Computed properties of ZrTa7C8 (I4/mmm)

The starting structure is that of TaC (Fm-3m), with 1/8 of the Ta replaced by Zr in one ordered arrangement.

PBEsol: plane-wave DFT (VASP), gave the structure
MACE-MPA-0: machine-learned potential, relaxed for itself

Computing times, on virtual CPUs of a shared server
Method | k-points | One run
PBEsol (VASP) | 7×7×7 | 4.5 min on 2 CPUs
r2SCAN (VASP) | 7×7×7 | 6.6 min on 4 CPUs
MACE-MPA-0 | n/a | under 1 s on 1 CPU
One run is the wall time to compute the 16-atom cell from scratch, at fixed geometry with those k-points, plus any analysis of its bands, orbitals and charges, which differs between methods.

The density of states is a broadened average over interpolated bands, and can be 20% or more from the value at the Fermi level itself. The orbitals' densities at the program's own Fermi level add up to more than the PBEsol density of states. Two such values in three are over 10% too low, and some by half. The formation energy's elemental references include diamond-cubic C.

The crystal is tetragonal (I4/mmm). Its primitive cell in POSCAR format:
ZrTa7C8
1.0
0 -4.472 0
-4.472 0 0
2.236 -2.236 -8.9212
C Zr Ta
8 1 7
Direct
0 0.5 0
0.6251 0.3749 0.7498
0.25 0.25 0.5
0.8726 0.1274 0.2547
0.5 0 0
0.1274 0.8726 0.7453
0.75 0.75 0.5
0.3749 0.6251 0.2502
0 0 0
0.3743 0.1257 0.2515
0.6257 0.8743 0.7485
0.2507 0.7493 0.4987
0.8743 0.6257 0.2515
0.5 0.5 0
0.1257 0.3743 0.7485
0.7493 0.2507 0.5013

At 0 K, MACE-MPA-0 finds no imaginary vibration in a supercell of 64 atoms.

Method | Formation energy (eV/atom) | Volume per atom (Å³) | Bulk modulus (GPa) | Density of states within 0.4 eV of E_F (states/eV per atom)
PBEsol | −0.704 | 11.15 | n/a | 0.29
MACE-MPA-0 | −0.687 | 11.37 | 368 | n/a

It has no band gap in PBEsol, and the states at the Fermi level are mainly Ta d.